Computed properties of InYGa (P-62m)

InYGa was built from MgYZn (P-62m) by replacing Mg by In, then replacing Zn by Ga.

How was it computed?
The geometry is from r2SCAN (VASP, 450 eV cutoff) under symmetry constraints. Single-point runs followed with the hybrid HSE06 (VASP). Values from PBEsol (VASP) and the machine-learned potential PET-MAD-S 1.6 follow a separate relaxation.

Computing times, on virtual CPUs of a shared Intel Xeon server
Method | k-points | One run
r2SCAN (VASP) | 5×5×7 | not given
r2SCAN (GPAW) | 5×5×7 | 5.8 min on 6 CPUs
PBEsol (VASP) | 5×5×7 | not given
mBEEF (VASP) | 5×5×7 | not given
r2SCAN+rVV10 (VASP) | 5×5×7 | not given
HSE06 (VASP) | 6×6×8 | not given
PET-MAD-S 1.6 | n/a | under 1 s on 1 CPU
One run is the wall time to compute the 9-atom cell from scratch, at fixed geometry with those k-points, plus any analysis of its bands, orbitals and charges, which differs between methods. HSE06 (VASP) takes its exact exchange from every second k-point along each axis.

HSE06 tends to make a metal's bands too wide and its moments too large, so a GGA is often nearer to measurement. The density of states is a broadened average over interpolated bands, and can be 20% or more from the value at the Fermi level itself.

What does the calculation predict?
Formation energy (eV/atom): r2SCAN gives −0.613, PBEsol gives −0.564, PET-MAD-S 1.6 gives −0.629
Volume per atom (Å³): r2SCAN gives 22.93, PBEsol gives 22.22, PET-MAD-S 1.6 gives 22.86
Bulk modulus (GPa): PET-MAD-S 1.6 gives 61
Density of states at E_F (states/eV per atom): r2SCAN gives 0.60, HSE06 gives 0.48, PBEsol gives 0.66

It has no band gap in r2SCAN. It has none in HSE06 either.

What is known of its stability?
At 0 K, PET-MAD-S 1.6 finds no imaginary vibration in a supercell of 18 atoms.

Where are the atoms?
data_InYGa
_symmetry_space_group_name_H-M 'P-62m'
_symmetry_Int_Tables_number 189
_cell_length_a 7.431
_cell_length_b 7.431
_cell_length_c 4.314
_cell_angle_alpha 90
_cell_angle_beta 90
_cell_angle_gamma 120
loop_
_atom_site_label
_atom_site_fract_x
_atom_site_fract_y
_atom_site_fract_z
In1 0 0.2623 0.5
Ga1 0 0 0
Ga2 0.3333 0.6667 0.5
Y1 0 0.6053 0